Ti8Si7Ge (P2/m)

The starting structure is that of TiSi (Pmm2), with 1/8 of the Si replaced by Ge in one ordered arrangement.

PBE: plane-wave DFT (GPAW), gave the structure

Computing times, on virtual CPUs of a shared server
Method | k-points | One run
PBE (GPAW) | 7×4×4 | 3.2 min on 8 CPUs
TPSS (VASP) | 7×4×4 | not given
One run is the wall time to compute the 16-atom cell from scratch, at fixed geometry with those k-points, plus any analysis of its bands, orbitals and charges, which differs between methods.

The density of states is a broadened average over interpolated bands, and can be 20% or more from the value at the Fermi level itself.

Property | PBE
Formation energy (eV/atom) | −0.514
Volume per atom (Å³) | 14.81
Density of states within 0.4 eV of E_F (states/eV per atom) | 0.61

It has no band gap in PBE, and the states at the Fermi level are mainly Ti d.

The machine-learned potential PET-OMAD-S relaxes the crystal into a higher symmetry, or very nearly so.

data_Ti8Si7Ge
_symmetry_space_group_name_H-M 'P2/m'
_symmetry_Int_Tables_number 10
_cell_length_a 4.24
_cell_length_b 7.319
_cell_length_c 7.642
_cell_angle_alpha 90
_cell_angle_beta 91.77
_cell_angle_gamma 90
loop_
_atom_site_label
_atom_site_fract_x
_atom_site_fract_y
_atom_site_fract_z
Si1 0.5 0.2551 0
Si2 0.5 0.2493 0.5
Si3 0 0 0.5
Si4 0 0.5 0.5
Si5 0 0.5 0
Ti1 0.0014 0.2526 0.7469
Ti2 0.499 0 0.251
Ti3 0.4987 0.5 0.2523
Ge1 0 0 0